Computed properties of InAl3BN5 (R3m)

This crystal was modelled from InAl3BAs5 (R3m; itself made from AlAs by substitution) by replacing As by N.

How was it computed?
Our DFT code relaxed the cell in r2SCAN, with our DFT code's soft PAW datasets, plane waves to 500 eV, Gaussian smearing of 0.1 eV. That geometry also served for the hybrid HSE06 (our DFT code). A copy was also relaxed with PBEsol (our DFT code).

Computing times, on virtual CPUs of a shared AMD EPYC server
Method | k-points | One run
r2SCAN (our DFT code) | 9×9×9 | 70 s on 1 CPU
r2SCAN (VASP) | 9×9×9 | not given
PBEsol (our DFT code) | 9×9×9 | 36 s on 1 CPU
r2SCAN+SOC (our DFT code) | 9×9×9 | 1.7 min on 1 CPU
HSE12 (our DFT code) | 5×5×5 | 55 s on 1 CPU
HSE06 (our DFT code) | 9×9×9 | 48 s on 8 CPUs
One run is the wall time to compute the 10-atom cell from scratch, at fixed geometry with those k-points, plus any analysis of its bands, orbitals and charges, which differs between methods.

A machine-learned potential finds that this structure, once disturbed, distorts and gains at least 88 meV per atom.

Where are the atoms?
The crystal is trigonal (R3m). Its primitive cell in POSCAR format:
InAl3BN5
1.0
-1.5446 2.6753 0
1.5446 2.6753 0
1.5446 -0.8918 -12.7247
B Al N In
1 3 5 1
Direct
0.59 0.205 0.385
0.0122 0.9939 0.0182
0.8112 0.5944 0.2168
0.3833 0.8084 0.5749
0.7133 0.6433 0.07
0.5112 0.2444 0.2669
0.2849 0.8575 0.4274
0.0826 0.4587 0.6239
0.9159 0.042 0.8739
0.1953 0.4023 0.793

What does the calculation predict?
Band gap (eV): r2SCAN gives 1.63, HSE06 gives 2.42, PBEsol gives 1.23
Formation energy (eV/atom): r2SCAN gives −0.923, PBEsol gives −0.824
Volume per atom (Å³): r2SCAN gives 10.52, PBEsol gives 10.51
Harmonic-mean electron mass (m_e): r2SCAN gives 0.364, HSE06 gives 0.394, PBEsol gives 0.331
Harmonic-mean hole mass (m_e): r2SCAN gives 0.74, HSE06 gives 0.74, PBEsol gives 0.69

In r2SCAN the gap is direct; the valence edge is mainly N p.

What is known of its stability?
At 0 K, the machine-learned potential PET-OMat-S finds it unstable against strain.